Relaxed structures: CaIn2Ga2

One point defect at a time was put into CaIn2Ga2: In-on-Ga antisite; In vacancy; Ca interstitial. The perfect cell has 25 atoms. Its lattice was held, and the atoms relaxed.

CaIn2Ga2 (I4/mmm), relaxed in r2SCAN+D3(BJ)-ATM:
{"group": "I4/mmm", "cell": {"a": 4.563, "c": 11.198}, "sites": [["Ca", "2a", 0, 0, 0], ["Ga", "4e", 0, 0, 0.3922], ["In", "4d", 0, 0.5, 0.25]]}

A neutral In-on-Ga antisite in CaIn2Ga2 (I4/mmm), 25-atom cell, relaxed in r2SCAN:
{"group": "I4", "cell": {"a": 10.259, "c": 11.25}, "sites": [["Ca", "2a", 0, 0, 0.6012], ["Ca", "8c", 0.1003, 0.3041, 0.1002], ["Ga", "2a", 0, 0, 0.2208], ["Ga", "8c", 0.1009, 0.3024, 0.4923], ["Ga", "8c", 0.1038, 0.304, 0.7066], ["In", "2a", 0, 0, 0.9933], ["In", "4b", 0, 0.5, 0.3499], ["In", "8c", 0.1004, 0.7987, 0.355], ["In", "8c", 0.1012, 0.7945, 0.8421]]}

A neutral In-on-Ga antisite in CaIn2Ga2 (I4/mmm), 25-atom cell, relaxed in PBEsol:
{"group": "I4", "cell": {"a": 10.199, "c": 11.195}, "sites": [["Ca", "2a", 0, 0, 0.6005], ["Ca", "8c", 0.1003, 0.304, 0.1003], ["Ga", "2a", 0, 0, 0.2214], ["Ga", "8c", 0.1022, 0.3028, 0.4921], ["Ga", "8c", 0.1042, 0.3046, 0.7067], ["In", "2a", 0, 0, 0.9936], ["In", "4b", 0, 0.5, 0.3502], ["In", "8c", 0.1, 0.7984, 0.3556], ["In", "8c", 0.1008, 0.7951, 0.8413]]}

A neutral In-on-Ga antisite in CaIn2Ga2 (I4/mmm), 25-atom cell, relaxed in r2SCAN+D3(BJ)-ATM:
{"group": "I4", "cell": {"a": 10.203, "c": 11.198}, "sites": [["Ca", "2a", 0, 0, 0.6011], ["Ca", "8c", 0.1003, 0.3038, 0.1002], ["Ga", "2a", 0, 0, 0.2207], ["Ga", "8c", 0.1011, 0.3024, 0.4924], ["Ga", "8c", 0.1038, 0.304, 0.7065], ["In", "2a", 0, 0, 0.9935], ["In", "4b", 0, 0.5, 0.3499], ["In", "8c", 0.1004, 0.7987, 0.3551], ["In", "8c", 0.1012, 0.7946, 0.8421]]}

A neutral In vacancy in CaIn2Ga2 (I4/mmm), 25-atom cell, relaxed in r2SCAN:
{"group": "I-4", "cell": {"a": 10.259, "c": 11.25}, "sites": [["Ca", "2a", 0, 0, 0], ["Ca", "8g", 0.1001, 0.3018, 0.4998], ["Ga", "4e", 0, 0, 0.3908], ["Ga", "8g", 0.0915, 0.3156, 0.8929], ["Ga", "8g", 0.1074, 0.2953, 0.1087], ["In", "2c", 0, 0.5, 0.25], ["In", "8g", 0.0943, 0.786, 0.7475], ["In", "8g", 0.0998, 0.8026, 0.2441]]}

A neutral In vacancy in CaIn2Ga2 (I4/mmm), 25-atom cell, relaxed in PBEsol:
{"group": "I-4", "cell": {"a": 10.199, "c": 11.195}, "sites": [["Ca", "2a", 0, 0, 0], ["Ca", "8g", 0.1111, 0.2844, 0.4917], ["Ga", "4e", 0, 0, 0.3872], ["Ga", "8g", 0.0667, 0.3742, 0.8832], ["Ga", "8g", 0.0992, 0.2944, 0.0963], ["In", "2c", 0, 0.5, 0.25], ["In", "8g", 0.0953, 0.789, 0.7548], ["In", "8g", 0.1083, 0.8001, 0.2413]]}

A neutral In vacancy in CaIn2Ga2 (I4/mmm), 25-atom cell, relaxed in r2SCAN+D3(BJ)-ATM:
{"group": "I-4", "cell": {"a": 10.203, "c": 11.198}, "sites": [["Ca", "2a", 0, 0, 0], ["Ca", "8g", 0.1006, 0.3006, 0.4993], ["Ga", "4e", 0, 0, 0.3908], ["Ga", "8g", 0.0895, 0.3198, 0.8924], ["Ga", "8g", 0.1065, 0.2949, 0.1081], ["In", "2c", 0, 0.5, 0.25], ["In", "8g", 0.0944, 0.7866, 0.7478], ["In", "8g", 0.1011, 0.8025, 0.2438]]}

A neutral Ca interstitial in CaIn2Ga2 (I4/mmm), 25-atom cell, relaxed in r2SCAN:
{"group": "P-1", "cell": {"a": 9.18, "b": 9.18, "c": 9.18, "alpha": 104.42, "beta": 112.05, "gamma": 112.05}, "sites": [["Ca", "2i", 0.146, 0.8886, 0.2686], ["Ca", "2i", 0.1876, 0.6085, 0.514], ["Ca", "2i", 0.3777, 0.2391, 0.1232], ["Ga", "2i", 0.0175, 0.1207, 0.1236], ["Ga", "2i", 0.133, 0.2916, 0.6123], ["Ga", "2i", 0.1482, 0.5041, 0.8471], ["Ga", "2i", 0.4439, 0.8032, 0.4208], ["Ga", "2i", 0.4632, 0.9888, 0.7112], ["In", "2i", 0.1437, 0.4628, 0.1369], ["In", "2i", 0.1513, 0.9988, 0.6852], ["In", "2i", 0.2891, 0.8426, 0.9284], ["In", "2i", 0.348, 0.3391, 0.4703], ["In", "2i", 0.4895, 0.3563, 0.8561]]}

A neutral Ca interstitial in CaIn2Ga2 (I4/mmm), 25-atom cell, relaxed in PBEsol:
{"group": "P-1", "cell": {"a": 9.129, "b": 9.129, "c": 9.129, "alpha": 104.37, "beta": 112.08, "gamma": 112.08}, "sites": [["Ca", "2i", 0.1456, 0.8889, 0.2686], ["Ca", "2i", 0.188, 0.6063, 0.5123], ["Ca", "2i", 0.3772, 0.2383, 0.1214], ["Ga", "2i", 0.0169, 0.1201, 0.125], ["Ga", "2i", 0.1314, 0.2915, 0.6079], ["Ga", "2i", 0.1487, 0.5027, 0.8478], ["Ga", "2i", 0.443, 0.8046, 0.4187], ["Ga", "2i", 0.4653, 0.9871, 0.7157], ["In", "2i", 0.1433, 0.4609, 0.1369], ["In", "2i", 0.1536, 0.004, 0.6851], ["In", "2i", 0.2876, 0.8406, 0.9217], ["In", "2i", 0.3493, 0.3383, 0.4686], ["In", "2i", 0.4905, 0.3587, 0.8565]]}

A neutral Ca interstitial in CaIn2Ga2 (I4/mmm), 25-atom cell, relaxed in r2SCAN+D3(BJ)-ATM:
{"group": "P-1", "cell": {"a": 9.133, "b": 9.133, "c": 9.133, "alpha": 104.38, "beta": 112.08, "gamma": 112.08}, "sites": [["Ca", "2i", 0.1464, 0.8886, 0.2689], ["Ca", "2i", 0.1865, 0.6092, 0.5151], ["Ca", "2i", 0.3792, 0.2397, 0.1244], ["Ga", "2i", 0.017, 0.1202, 0.1232], ["Ga", "2i", 0.1329, 0.2918, 0.6125], ["Ga", "2i", 0.1479, 0.504, 0.8475], ["Ga", "2i", 0.4437, 0.802, 0.4217], ["Ga", "2i", 0.463, 0.9895, 0.7104], ["In", "2i", 0.1438, 0.4621, 0.1377], ["In", "2i", 0.1513, 0.9995, 0.6855], ["In", "2i", 0.2898, 0.843, 0.9289], ["In", "2i", 0.3469, 0.3396, 0.4695], ["In", "2i", 0.4898, 0.357, 0.8564]]}
